Relaxed structures: SiC

In SiC, a fraction x of the Si atoms was replaced by Ge. Every composition used one cell of 8 atoms with 4 of these sites, and the atoms and the lattice relaxed.

SiC (Ama2), relaxed in r2SCAN (our DFT code):
{"group": "Ama2", "cell": {"a": 2.986, "b": 9.048, "c": 6.649}, "sites": [["C", "4b", 0.25, 0.0571, 0.4064], ["C", "4b", 0.25, 0.1664, 0.2151], ["Si", "4b", 0.25, 0.0889, 0.9604], ["Si", "4b", 0.25, 0.2075, 0.6681]]}

SiC (Ama2), relaxed in optPBE-vdW (VASP):
{"group": "Ama2", "cell": {"a": 3.02, "b": 9.135, "c": 6.684}, "sites": [["C", "4b", 0.25, 0.0573, 0.4057], ["C", "4b", 0.25, 0.1663, 0.2151], ["Si", "4b", 0.25, 0.0881, 0.9602], ["Si", "4b", 0.25, 0.2075, 0.669]]}

SiC (Ama2), relaxed in HSE06 (our DFT code):
{"group": "Ama2", "cell": {"a": 2.941, "b": 8.973, "c": 6.683}, "sites": [["C", "4b", 0.25, 0.0555, 0.4044], ["C", "4b", 0.25, 0.1656, 0.2165], ["Si", "4b", 0.25, 0.0912, 0.9618], ["Si", "4b", 0.25, 0.206, 0.6673]]}

SiC (Ama2), relaxed in HISS (our DFT code):
{"group": "Ama2", "cell": {"a": 2.937, "b": 8.923, "c": 6.628}, "sites": [["C", "4b", 0.25, 0.0563, 0.4059], ["C", "4b", 0.25, 0.1678, 0.2148], ["Si", "4b", 0.25, 0.0904, 0.9622], ["Si", "4b", 0.25, 0.2043, 0.6671]]}

SiC (Ama2), relaxed in rev-vdW-DF2 (CP2K):
{"group": "Ama2", "cell": {"a": 2.999, "b": 9.071, "c": 6.667}, "sites": [["C", "4b", 0.25, 0.057, 0.406], ["C", "4b", 0.25, 0.1672, 0.2146], ["Si", "4b", 0.25, 0.0882, 0.9606], ["Si", "4b", 0.25, 0.2059, 0.6687]]}

SiGeC2 (Ama2), relaxed in PBEsol (our DFT code):
{"group": "Ama2", "cell": {"a": 2.643, "b": 10.026, "c": 8.326}, "sites": [["C", "4b", 0.25, 0.0348, 0.3031], ["C", "4b", 0.25, 0.164, 0.2264], ["Ge", "4b", 0.25, 0.1771, 0.717], ["Si", "4b", 0.25, 0.1066, 0.0035]]}

SiGeC2 (Ama2), relaxed in optPBE-vdW (VASP):
{"group": "Ama2", "cell": {"a": 2.691, "b": 10.14, "c": 8.525}, "sites": [["C", "4b", 0.25, 0.0347, 0.3005], ["C", "4b", 0.25, 0.1634, 0.2251], ["Ge", "4b", 0.25, 0.1779, 0.72], ["Si", "4b", 0.25, 0.1062, 0.0045]]}

SiGeC2 (Ama2), relaxed in HSE06 (our DFT code):
{"group": "Ama2", "cell": {"a": 2.638, "b": 10.111, "c": 8.456}, "sites": [["C", "4b", 0.25, 0.0339, 0.2968], ["C", "4b", 0.25, 0.1634, 0.2238], ["Ge", "4b", 0.25, 0.1765, 0.7242], ["Si", "4b", 0.25, 0.1041, 0.0053]]}

SiGeC2 (Ama2), relaxed in HISS (our DFT code):
{"group": "Ama2", "cell": {"a": 2.627, "b": 10.095, "c": 8.368}, "sites": [["C", "4b", 0.25, 0.0337, 0.2973], ["C", "4b", 0.25, 0.1631, 0.2233], ["Ge", "4b", 0.25, 0.1781, 0.7244], ["Si", "4b", 0.25, 0.1035, 0.0049]]}

SiGeC2 (Ama2), relaxed in rev-vdW-DF2 (CP2K):
{"group": "Ama2", "cell": {"a": 2.69, "b": 10.053, "c": 8.412}, "sites": [["C", "4b", 0.25, 0.0352, 0.305], ["C", "4b", 0.25, 0.1636, 0.2255], ["Ge", "4b", 0.25, 0.1754, 0.7157], ["Si", "4b", 0.25, 0.1054, 0.0037]]}

SiGe3C4 (Pm), unstable to distortion according to a learned potential, relaxed in r2SCAN (our DFT code):
{"group": "Pm", "cell": {"a": 6.632, "b": 2.767, "c": 6.694, "beta": 97.78}, "sites": [["C", "1a", 0.0886, 0, 0.4184], ["C", "1a", 0.2649, 0, 0.328], ["C", "1b", 0.3287, 0.5, 0.2483], ["C", "1b", 0.3819, 0.5, 0.0513], ["Ge", "1a", 0.5197, 0, 0.8986], ["Ge", "1a", 0.8806, 0, 0.1148], ["Ge", "1b", 0.9284, 0.5, 0.5391], ["Si", "1b", 0.1073, 0.5, 0.9015]]}

SiGe3C4 (Pm), unstable to distortion according to a learned potential, relaxed in PBEsol (our DFT code):
{"group": "Pm", "cell": {"a": 6.595, "b": 2.718, "c": 6.601, "beta": 97.98}, "sites": [["C", "1a", 0.077, 0, 0.4102], ["C", "1a", 0.2649, 0, 0.3317], ["C", "1b", 0.3313, 0.5, 0.2562], ["C", "1b", 0.3881, 0.5, 0.0561], ["Ge", "1a", 0.5258, 0, 0.8914], ["Ge", "1a", 0.8849, 0, 0.1146], ["Ge", "1b", 0.9129, 0.5, 0.5426], ["Si", "1b", 0.115, 0.5, 0.8972]]}

SiGe3C4 (Pm), unstable to distortion according to a learned potential, relaxed in HSE06 (our DFT code):
{"group": "Pm", "cell": {"a": 6.658, "b": 2.758, "c": 6.67, "beta": 97.24}, "sites": [["C", "1a", 0.082, 0, 0.4142], ["C", "1a", 0.2588, 0, 0.3248], ["C", "1b", 0.3242, 0.5, 0.247], ["C", "1b", 0.3867, 0.5, 0.0537], ["Ge", "1a", 0.5256, 0, 0.8994], ["Ge", "1a", 0.8882, 0, 0.1123], ["Ge", "1b", 0.923, 0.5, 0.5444], ["Si", "1b", 0.1115, 0.5, 0.9042]]}

GeC (Ama2), unstable to distortion according to a learned potential, relaxed in r2SCAN (our DFT code):
{"group": "Ama2", "cell": {"a": 2.788, "b": 10.219, "c": 9.059}, "sites": [["C", "4b", 0.25, 0.0357, 0.2893], ["C", "4b", 0.25, 0.1642, 0.2409], ["Ge", "4b", 0.25, 0.1139, 0.9992], ["Ge", "4b", 0.25, 0.1986, 0.7206]]}

GeC (Ama2), unstable to distortion according to a learned potential, relaxed in PBEsol (our DFT code):
{"group": "Ama2", "cell": {"a": 2.772, "b": 10.15, "c": 8.907}, "sites": [["C", "4b", 0.25, 0.0355, 0.2917], ["C", "4b", 0.25, 0.165, 0.2419], ["Ge", "4b", 0.25, 0.1151, 0.0001], ["Ge", "4b", 0.25, 0.1957, 0.7163]]}

GeC (Ama2), unstable to distortion according to a learned potential, relaxed in optPBE-vdW (VASP):
{"group": "Ama2", "cell": {"a": 2.826, "b": 10.4, "c": 9.236}, "sites": [["C", "4b", 0.25, 0.0358, 0.2904], ["C", "4b", 0.25, 0.1628, 0.248], ["Ge", "4b", 0.25, 0.1153, 0.996], ["Ge", "4b", 0.25, 0.2034, 0.7155]]}

GeC (Ama2), unstable to distortion according to a learned potential, relaxed in HSE06 (our DFT code):
{"group": "Ama2", "cell": {"a": 2.783, "b": 10.122, "c": 9.156}, "sites": [["C", "4b", 0.25, 0.0357, 0.2859], ["C", "4b", 0.25, 0.1654, 0.2403], ["Ge", "4b", 0.25, 0.1112, 0.0013], ["Ge", "4b", 0.25, 0.194, 0.7226]]}

GeC (Ama2), unstable to distortion according to a learned potential, relaxed in HISS (our DFT code):
{"group": "Ama2", "cell": {"a": 2.825, "b": 10.246, "c": 8.915}, "sites": [["C", "4b", 0.25, 0.0347, 0.2852], ["C", "4b", 0.25, 0.1645, 0.2422], ["Ge", "4b", 0.25, 0.1094, 0.0012], ["Ge", "4b", 0.25, 0.2057, 0.7213]]}

GeC (Ama2), unstable to distortion according to a learned potential, relaxed in rev-vdW-DF2 (CP2K):
{"group": "Ama2", "cell": {"a": 2.83, "b": 10.079, "c": 9.388}, "sites": [["C", "4b", 0.25, 0.0368, 0.2876], ["C", "4b", 0.25, 0.1682, 0.2455], ["Ge", "4b", 0.25, 0.1179, 0.9985], ["Ge", "4b", 0.25, 0.1919, 0.7184]]}
